Crystal record: Ga7P5As2 (Imm2)

The starting structure is that of GaP (F-43m), with 2/7 of the P replaced by As in one ordered arrangement.

HSE06: hybrid DFT (our DFT code), gave the structure
PET-MAD-S 1.6: machine-learned potential, relaxed for itself
PBEsol: plane-wave DFT (our DFT code), relaxed for itself

Computing times, on virtual CPUs of a shared AMD EPYC server
Method | k-points | One run
HSE06 (our DFT code) | 7×7×7 | 1.8 min on 16 CPUs
HSE06 (VASP) | 3×3×3 | not given
PBEsol (our DFT code) | 7×7×7 | 1.7 min on 2 CPUs
r2SCAN (our DFT code) | 7×7×7 | 3.1 min on 2 CPUs
r2SCAN+SOC (our DFT code) | 7×7×7 | 3.4 min on 4 CPUs
DD-r2SCANH (our DFT code) | 4×4×4 | 93 s on 4 CPUs
PET-MAD-S 1.6 | n/a | under 1 s on 1 CPU
One run is the wall time to compute the 14-atom cell from scratch, at fixed geometry with those k-points, plus any analysis of its bands, orbitals and charges, which differs between methods. One run of DD-r2SCANH (our DFT code) leaves out the run for its permittivity. Semilocal runs correct the energies, forces and stresses of HSE06 (VASP) for a coarse k-mesh, and a single run's time leaves them out.

The formation energy's elemental references include orthorhombic P. The hardness isn't simulated, but is estimated as 0.151 times the shear modulus, by Teter's empirical rule. In tests on known covalent crystals, that was typically within 20% of the measured hardness, and at times 50% off. It leaves out the hardening of real samples by alloying, dopants and other defects.

The crystal is orthorhombic (Imm2). Its primitive cell in POSCAR format:
Ga7P5As2
1.0
-3.9078 0 0
0 0 -5.522
1.9539 -13.6831 2.761
P Ga As
5 7 2
Direct
0.5 0.7488 0
0.9299 0.1792 0.8598
0.3599 0.6104 0.7198
0.6401 0.8906 0.2802
0.0701 0.3194 0.1402
0 0.9965 0
0.4298 0.4258 0.8595
0.8602 0.8553 0.7204
0.2884 0.2994 0.5767
0.7116 0.7226 0.4233
0.1398 0.1348 0.2796
0.5702 0.5663 0.1405
0.787 0.0374 0.574
0.213 0.4634 0.426

Formation energy (eV/atom): HSE06 gives −0.498, PET-MAD-S 1.6 gives −0.494, PBEsol gives −0.379
Bulk modulus (GPa): PET-MAD-S 1.6 gives 73, PBEsol gives 80
Vickers hardness estimate (GPa): PET-MAD-S 1.6 gives 7.0, PBEsol gives 7.6
Shear modulus (GPa): PET-MAD-S 1.6 gives 47, PBEsol gives 50

At 0 K, PBEsol finds no imaginary vibration at the zone centre.